Computed properties of Ni3ZnPt2 (C2/m)

This crystal was built from NiZn (P4/mmm) by replacing 66.7% of the Zn by Pt in an ordered pattern.

VASP relaxed the cell in PBE, with PBE PAW potentials (Ni, Zn, Pt), a 450 eV cutoff, Gaussian smearing of 0.1 eV. A copy was also relaxed with the machine-learned potential PET-OMat-S.

Computing times, on virtual CPUs of a shared server
Method | k-points | One run
PBE (VASP) | 11×11×8 | 3.9 min on 4 CPUs
PET-OMat-S | n/a | under 1 s on 1 CPU
One run is the wall time to compute the 6-atom cell from scratch, at fixed geometry with those k-points, plus any analysis of its bands, orbitals and charges, which differs between methods.

The plasma energy is the unscreened one, from the bands' slopes on the Fermi surface, which was sampled on a fine grid of its own, and not on the k-mesh. It is not the plasmon's energy, which is shifted by transitions between bands. Among metals that have been measured, Drude fits to optical data mostly come within 10% of such values for simple and noble metals. They are up to about 40% lower for transition metals and their compounds, and lower still for strongly correlated ones. The mean over directions is a root mean square. Spin-orbit coupling can matter with Pt: in tests on metals with 5d elements, it lowered the plasma energy by 5% typically and 17% at most. The spins were started parallel, and another order may lie lower.

Property | Method and value
Formation energy (eV/atom) | PBE gives −0.180, PET-OMat-S gives −0.184
Spin moment per atom (μB) | PBE gives 0.27
Volume per atom (Å³) | PBE gives 13.00, PET-OMat-S gives 12.94
Drude plasma energy (mean over directions), in eV | PBE gives 4.43

It has no band gap in PBE, and the states at the Fermi level are mainly Ni d and Pt d.

At 0 K, PET-OMat-S finds no imaginary vibration in a supercell of 48 atoms.

data_Ni3ZnPt2
_symmetry_space_group_name_H-M 'C2/m'
_symmetry_Int_Tables_number 12
_cell_length_a 8.256
_cell_length_b 3.778
_cell_length_c 5.238
_cell_angle_alpha 90
_cell_angle_beta 107.31
_cell_angle_gamma 90
loop_
_atom_site_label
_atom_site_fract_x
_atom_site_fract_y
_atom_site_fract_z
Ni1 0.3309 0 0.1677
Ni2 0 0 0.5
Pt1 0.6616 0 0.325
Zn1 0 0 0